Relaxed structures: AuInTe2

Films of AuInTe2 with (11-20) faces were cut to different thicknesses. Each has the bulk's composition, and bare surfaces. Indices refer to the conventional cell of the ordered crystal (R3m). The in-plane lattice was held at the bulk's, and all atoms relaxed.

AuInTe2 (R3m), relaxed in PBEsol (Quantum ESPRESSO):
{"group": "R3m", "cell": {"a": 4.559, "c": 21.934}, "sites": [["Au", "3a", 0, 0, 0.9876], ["In", "3a", 0, 0, 0.5083], ["Te", "3a", 0, 0, 0.1194], ["Te", "3a", 0, 0, 0.6347]]}

The (11-20) surface of AuInTe2 (R3m), 4.5 Å film, relaxed in PBEsol (Quantum ESPRESSO):
8
Lattice="7.7717 -0.0084 0 -2.6655 7.4317 0 0 0 15.2723" pbc="T T F"
Te 6.362 1.443 5.955
Te 1.081 4.557 6.665
In 1.898 7.143 7.268
Au 6.033 3.555 7.476
Au 4.7 7.27 7.796
In 3.231 3.427 8.004
Te 2.414 0.841 8.608
Te 5.029 5.159 9.317

The (11-20) surface of AuInTe2 (R3m), 6.8 Å film, relaxed in PBEsol (Quantum ESPRESSO):
12
Lattice="7.7717 -0.0084 0 -2.6655 7.4317 0 0 0 17.5447" pbc="T T F"
Te 6.495 1.009 6.123
Te 1.264 4.513 6.437
In 1.6 7.186 7.089
Au -1.119 3.443 7.202
Au 6.602 0.665 8.772
Te 2.233 0.904 8.772
In 2.733 3.777 8.772
Te 5.2 5.03 8.772
Au -1.119 3.443 10.343
In 1.6 7.186 10.456
Te 1.264 4.513 11.108
Te 6.495 1.009 11.422

The (11-20) surface of AuInTe2 (R3m), 9.1 Å film, relaxed in PBEsol (Quantum ESPRESSO):
16
Lattice="7.7717 -0.0084 0 -2.6655 7.4317 0 0 0 19.817" pbc="T T F"
Te 6.506 1.375 6.003
Te 1.169 4.613 6.541
In 1.926 7.228 7.2
Au -1.268 3.644 7.377
Au 4.647 7.214 7.998
Te 2.348 0.782 8.703
In 2.579 3.669 8.752
Te 5.071 4.88 9.198
Te 6.404 1.164 10.619
Te 1.015 4.498 11.114
In 1.246 7.385 11.065
Au 5.98 3.498 11.819
Au -2.601 7.36 12.44
In 3.259 3.512 12.617
Te 2.502 0.897 13.276
Te 5.173 5.09 13.814
